Relaxed structures: As2Te3

In As2Te3, one As atom in 12 (6-fold site) was replaced by Ag, Cd or Pt. All runs used one cell of 30 atoms, in which the atoms and the lattice relaxed.

Ag substituting for As (6-fold site) in As2Te3 (C2/m), 1 in 12, relaxed in r2SCAN+D3(BJ):
30
Lattice="7.2182 -6.0093 -0.0091 -7.2182 -6.0093 0.0091 0.8828 0 -9.9537" pbc="T T T"
Te -0.961 -8.102 -9.563
Te 6.228 -6.009 -9.631
Te -0.961 -3.917 -9.563
As 3.621 -6.009 -8.553
As -3.493 -8.007 -8.533
As -3.493 -4.011 -8.533
Te 1.099 -10.04 -7.075
Te 1.079 -6.009 -7.145
Te 1.099 -1.979 -7.075
Te 4.596 -7.996 -6.582
Te -2.571 -6.009 -6.648
Te 4.596 -4.023 -6.582
As 2.155 -8.036 -5.57
As -4.989 -6.009 -5.557
As 2.155 -3.982 -5.57
As -1.286 -8.072 -4.43
As 5.909 -6.009 -4.351
As -1.286 -3.946 -4.43
Te -3.716 -8.045 -3.448
Te -3.716 -3.974 -3.448
Te 3.477 -6.009 -3.342
Te -0.212 -10.025 -2.832
Te -0.38 -6.009 -2.841
Te -0.212 -1.994 -2.832
Ag -2.766 -6.009 -1.452
As 4.418 -7.999 -1.356
As 4.418 -4.02 -1.356
Te 1.855 -8.011 -0.347
Te -5.272 -6.009 -0.314
Te 1.855 -4.007 -0.347

Ag substituting for As (6-fold site) in As2Te3 (C2/m), 1 in 12, relaxed in rVV10 (doubtful: it relaxed to a cell whose proportions differ from the given one's by over 8%):
30
Lattice="6.9038 -6.2923 -0.2831 -6.9038 -6.2923 0.2831 1.2217 0 -10.3512" pbc="T T T"
Te 6.465 -6.292 -10.198
Te -0.481 -8.442 -9.9
Te -0.481 -4.143 -9.9
As 3.755 -6.292 -8.952
As -3.072 -8.379 -8.732
As -3.072 -4.206 -8.732
Te 1.198 -10.499 -7.475
Te 1.213 -6.292 -7.515
Te 1.198 -2.086 -7.475
Te 4.727 -8.378 -6.93
Te 4.727 -4.207 -6.93
Te -2.16 -6.292 -6.706
As 2.235 -8.429 -5.832
As 2.235 -4.155 -5.832
As -4.663 -6.292 -5.597
As 5.857 -6.292 -4.75
As -0.995 -8.433 -4.489
As -0.995 -4.152 -4.489
Te 3.347 -6.292 -3.705
Te -3.508 -8.409 -3.475
Te -3.508 -4.175 -3.475
Te 0.02 -10.51 -2.855
Te -0.091 -6.292 -2.887
Te 0.02 -2.075 -2.855
As 4.334 -8.372 -1.564
As 4.334 -4.213 -1.564
Ag -2.574 -6.292 -1.41
Te 1.703 -8.372 -0.449
Te 1.703 -4.213 -0.449
Te -5.143 -6.292 -0.142

Cd substituting for As (6-fold site) in As2Te3 (C2/m), 1 in 12, relaxed in r2SCAN+D3(BJ):
30
Lattice="7.3402 -5.976 0.0223 -7.3402 -5.976 -0.0223 0.8598 0 -9.9877" pbc="T T T"
Te -1.046 -8.094 -9.566
Te 6.25 -5.976 -9.632
Te -1.046 -3.858 -9.566
As -3.63 -7.952 -8.609
As 3.688 -5.976 -8.581
As -3.63 -4.001 -8.609
Te 1.078 -5.976 -7.158
Te 1.117 -9.98 -7.082
Te 1.117 -1.972 -7.082
Te -2.673 -5.976 -6.687
Te 4.604 -7.947 -6.619
Te 4.604 -4.005 -6.619
As 2.166 -7.957 -5.61
As -5.094 -5.976 -5.61
As 2.166 -3.995 -5.61
As -1.292 -8.011 -4.43
As -1.292 -3.941 -4.43
As 6.007 -5.976 -4.34
Te -3.726 -7.975 -3.442
Te 3.563 -5.976 -3.358
Te -3.726 -3.977 -3.442
Te -0.22 -5.976 -2.972
Te -0.247 -9.971 -2.844
Te -0.247 -1.981 -2.844
As 4.462 -7.954 -1.361
Cd -2.781 -5.976 -1.359
As 4.462 -3.998 -1.361
Te 1.892 -7.977 -0.358
Te 1.892 -3.975 -0.358
Te -5.516 -5.976 -0.276

Cd substituting for As (6-fold site) in As2Te3 (C2/m), 1 in 12, relaxed in rVV10 (doubtful: it relaxed to a cell whose proportions differ from the given one's by over 8%):
30
Lattice="7.0393 -6.2606 -0.2459 -7.0393 -6.2606 0.2459 1.1907 0 -10.35" pbc="T T T"
Te 6.45 -6.261 -10.147
Te -0.562 -8.437 -9.863
Te -0.562 -4.084 -9.863
As 3.862 -6.261 -9.012
As -3.162 -8.328 -8.767
As -3.162 -4.193 -8.767
Te 1.186 -6.261 -7.492
Te 1.208 -10.451 -7.434
Te 1.208 -2.07 -7.434
Te 4.776 -8.323 -6.929
Te 4.776 -4.198 -6.929
Te -2.244 -6.261 -6.697
As 2.261 -8.346 -5.899
As 2.261 -4.175 -5.899
As -4.752 -6.261 -5.622
As 5.939 -6.261 -4.696
As -1.072 -8.39 -4.497
As -1.072 -4.132 -4.497
Te 3.434 -6.261 -3.662
Te -3.573 -8.383 -3.463
Te -3.573 -4.138 -3.463
Te -0.023 -10.453 -2.864
Te -0.037 -6.261 -2.95
Te -0.023 -2.068 -2.864
As 4.37 -8.333 -1.575
As 4.37 -4.188 -1.575
Cd -2.619 -6.261 -1.383
Te 1.757 -8.344 -0.445
Te 1.757 -4.178 -0.445
Te -5.319 -6.261 -0.117

Pt substituting for As (6-fold site) in As2Te3 (C2/m), 1 in 12, relaxed in r2SCAN+D3(BJ):
30
Lattice="7.1935 -6.026 -0.0124 -7.1935 -6.026 0.0124 0.892 0 -9.9042" pbc="T T T"
Te -1.008 -7.934 -9.641
Te -1.008 -4.118 -9.641
Te 6.256 -6.026 -9.548
As 3.692 -6.026 -8.55
As -3.502 -8.034 -8.47
As -3.502 -4.018 -8.47
Te 1.059 -10.033 -7.107
Te 1.066 -6.026 -7.063
Te 1.059 -2.019 -7.107
Te -2.628 -6.026 -6.56
Te 4.613 -8.052 -6.508
Te 4.613 -4 -6.508
As 2.136 -8.043 -5.585
As -5.075 -6.026 -5.586
As 2.136 -4.009 -5.585
As -1.228 -8.104 -4.403
As -1.228 -3.948 -4.403
As 5.912 -6.026 -4.335
Te -3.601 -7.944 -3.254
Te 3.475 -6.026 -3.319
Te -3.601 -4.108 -3.254
Te -0.186 -10.064 -2.823
Te -0.421 -6.026 -2.76
Te -0.186 -1.988 -2.823
Pt -2.787 -6.026 -1.495
As 4.422 -8.023 -1.392
As 4.422 -4.029 -1.392
Te 1.849 -8.031 -0.321
Te -5.217 -6.026 -0.34
Te 1.849 -4.021 -0.321

Pt substituting for As (6-fold site) in As2Te3 (C2/m), 1 in 12, relaxed in rVV10:
30
Lattice="7.1459 -6.2043 -0.1574 -7.1459 -6.2043 0.1574 1.0854 0 -10.1801" pbc="T T T"
Te -0.769 -8.149 -9.872
Te 6.456 -6.204 -9.913
Te -0.769 -4.259 -9.872
As 3.824 -6.204 -8.854
As -3.322 -8.272 -8.635
As -3.322 -4.136 -8.635
Te 1.138 -10.324 -7.347
Te 1.139 -6.204 -7.34
Te 1.138 -2.085 -7.347
Te 4.747 -8.286 -6.738
Te 4.747 -4.123 -6.738
Te -2.428 -6.204 -6.636
As 2.195 -8.267 -5.782
As 2.195 -4.141 -5.782
As -4.931 -6.204 -5.609
As 5.969 -6.204 -4.565
As -1.092 -8.337 -4.472
As -1.092 -4.072 -4.472
Te 3.469 -6.204 -3.495
Te -3.551 -8.172 -3.298
Te -3.551 -4.237 -3.298
Te -0.064 -10.368 -2.841
Te -0.3 -6.204 -2.774
Te -0.064 -2.041 -2.841
As 4.436 -8.261 -1.511
Pt -2.737 -6.204 -1.494
As 4.436 -4.148 -1.511
Te 1.796 -8.268 -0.382
Te 1.796 -4.141 -0.382
Te -5.207 -6.204 -0.267
